Crystal record: Ag2CdBr2I2 (P1)

This crystal was modelled from Ag2HgBr2I2 (P1) by replacing Hg by Cd.

How was it computed?
Structure relaxed by HSE06 in our DFT code. Relaxed separately: r2SCAN (our DFT code) and r2SCAN+SOC (our DFT code).

Computing times, on virtual CPUs of a shared AMD EPYC server
Method | k-points | One run
HSE06 (our DFT code) | 3×3×2 | 97 s on 1 CPU
r2SCAN (our DFT code) | 5×5×4 | 2.2 min on 1 CPU
r2SCAN-L (VASP) | 5×5×4 | not given
r2SCAN+SOC (our DFT code) | 5×5×4 | 2.6 min on 2 CPUs
DSH (VASP) | 3×3×2 | not given
One run is the wall time to compute the 7-atom cell from scratch, at fixed geometry with those k-points, plus any analysis of its bands, orbitals and charges, which differs between methods. One run of DSH (VASP) leaves out the run for its permittivity. Semilocal runs correct the energies, forces and stresses of HSE06 (our DFT code) for a coarse k-mesh, and a single run's time leaves them out.

The formation energy's elemental references include the Br2 molecule and the I2 molecule. The HSE06 k-mesh is coarse, which can put its gap about 0.05 eV off.

Where are the atoms?
The crystal is triclinic (P1). Its primitive cell in POSCAR format:
Ag2CdBr2I2
1.0
6.2208 -0.0001 -0.0244
-0.0134 6.3778 0.0379
-3.0548 -3.0228 6.4693
Br Ag I Cd
2 2 2 1
Direct
0.3758 0.8585 0.2352
0.6306 0.6371 0.7627
0.0047 0.0104 0.0038
0.2528 0.7507 0.4994
0.1093 0.1413 0.7319
0.8638 0.3735 0.2643
0.4987 0.5083 0.9956

Cd has 2 Br at 2.63 to 2.64 and 2 I at 2.81 Å; Ag has 2 Br at 2.75 to 2.77 and 2 I at 2.83 to 2.85 Å.

What does the calculation predict?
Property | HSE06 | r2SCAN | r2SCAN+SOC
Band gap (eV) | 2.95 | 2.22 | 2.06
Formation energy (eV/atom) | −0.702 | −0.703 | −0.695
Volume per atom (Å³) | 36.70 | 35.12 | 35.10
Bulk modulus (GPa) | 11 | 14 | n/a
Harmonic-mean electron mass (m_e) | n/a | 0.279 | 0.276
Harmonic-mean hole mass (m_e) | n/a | 0.76 | 0.66

In HSE06 the gap is direct. The tight-binding model GFN1-xTB disagrees on the harmonic-mean electron mass, giving 0.534 m_e. The hybrid DSH in the program VASP disagrees on the band gap, giving 4.14 eV.

What is known of its stability?
At 0 K, PBEsol in our DFT code finds no imaginary vibration at the zone centre.